Crystal record: Rb2AuCuO2 (C2/m)

Rb2AuCuO2 was modelled from Cs2AuCuO2 (C2/m; itself made from CsCuO by substitution) by replacing Cs by Rb.

The geometry is from PBEsol (VASP, 520 eV cutoff) under symmetry constraints. Single-point runs followed with G0W0@PBE (ABINIT). Values from PBE+U+D4 (our DFT code; an effective U of 5 eV on Cu d (orthogonalised atomic orbitals)) and the machine-learned potential SevenNet-0 follow a separate relaxation.

Computing times, on virtual CPUs of a shared Intel Xeon (Granite Rapids) server
Method | k-points | One run
PBEsol (VASP) | 5×5×5 | not given
PBE+U+D4 (our DFT code) | 5×5×5 | 26 s on 1 CPU
r2SCAN (our DFT code) | 5×5×5 | 28 s on 1 CPU
B3LYP (our DFT code) | 3×3×3 | 1.7 min on 1 CPU
G0W0@PBE (ABINIT) | 3×3×2 | not given
SevenNet-0 | n/a | under 1 s on 1 CPU
One run is the wall time to compute the 6-atom cell from scratch, at fixed geometry with those k-points, plus any analysis of its bands, orbitals and charges, which differs between methods.

The G0W0@PBE k-mesh misses a band edge, which was reached by a step of 0.11 eV along the PBEsol bands.

{"space_group": "C2/m (No. 12)", "abc_angstrom": [10.366, 5.494, 5.307], "angles": [90, 93.29, 90], "sites": [["O", "4i", 0.3661, 0, 0.2067], ["Cu", "2b", 0, 0.5, 0], ["Rb", "4i", 0.1941, 0, 0.759], ["Au", "2d", 0, 0.5, 0.5]]}

Rb has 3 O at 2.82 to 2.89 Å.

Band gap (eV): PBEsol gives 1.16, G0W0@PBE gives 1.98, PBE+U+D4 gives 1.64
Formation energy (eV/atom): PBEsol gives −0.902, SevenNet-0 gives −0.932
Volume per atom (Å³): PBEsol gives 25.14, PBE+U+D4 gives 25.82, SevenNet-0 gives 26.03
Bulk modulus (GPa): PBE+U+D4 gives 21, SevenNet-0 gives 20
Shear modulus (GPa): PBE+U+D4 gives 7, SevenNet-0 gives 9
Debye temperature from elasticity (K): PBE+U+D4 gives 138, SevenNet-0 gives 155

In PBEsol the gap is nearly direct; the valence edge is mainly Cu d and Au d. The hybrid B3LYP in our DFT code disagrees on the band gap, giving 2.62 eV.

At 0 K, PBEsol finds no imaginary vibration at the zone centre.